Crystal record: Mg4Ta2O9 (P-3)

Mg4Ta2O9 was derived from Mg4Ta2O9 (P-3c1) by rearranging the Mg and Ta atoms into a pattern of space group P-3.

PBEsol: plane-wave DFT (VASP), gave the structure
HSE06@PBE: hybrid DFT (GPAW), at the PBEsol geometry
SCAN: meta-GGA DFT (VASP), at the PBEsol geometry

Computing times, on virtual CPUs of a shared Intel Xeon server
Method | k-points | One run
PBEsol (VASP) | 5×5×2 | not given
SCAN (VASP) | 5×5×2 | not given
HSE06@PBE (GPAW) | 3×3×1 | 4.1 min on 12 CPUs
One run is the wall time to compute the 30-atom cell from scratch, at fixed geometry with those k-points, plus any analysis of its bands, orbitals and charges, which differs between methods.

An atom moved by 1.9 Å as the cell relaxed, so its bonds may not be those that it was built with.

Trigonal, P-3 (No. 147), with a = 5.181 Å, c = 14.444 Å
O 6g (0.0043, 0.3485, 0.4277), 6g (0.0001, 0.3704, 0.0931), 6g (0.3102, 0.3092, 0.2603)
Mg 2c (0, 0, 0.1075), 2d (1/3, 2/3, 0.1799), 2d (2/3, 1/3, 0.1795), 2d (1/3, 2/3, 0.0001)
Ta 2c (0, 0, 0.3216), 2d (2/3, 1/3, 0.4927)

Ta has 6 O at 1.83 to 2.36 Å.

Property | Method and value
Band gap (eV) | PBEsol gives 0.47, HSE06@PBE gives 2.39, SCAN gives 0.67
Formation energy (eV/atom) | PBEsol gives −2.738
Volume per atom (Å³) | PBEsol gives 11.19
Harmonic-mean electron mass (m_e) | PBEsol gives 2.242
Harmonic-mean hole mass (m_e) | PBEsol gives 1.30

In PBEsol the gap is indirect; the valence edge is mainly O p; the conduction edge is mainly Ta d and O p.

A sample of this composition has been made, with a cell that fits P-3c1 (quoted by Li et al., 2015).

The machine-learned potential MACE-MPA-0 relaxes the crystal into a higher symmetry, or very nearly so. In PBEsol another ordering, of space group P-3c1, lies 191 meV/atom lower.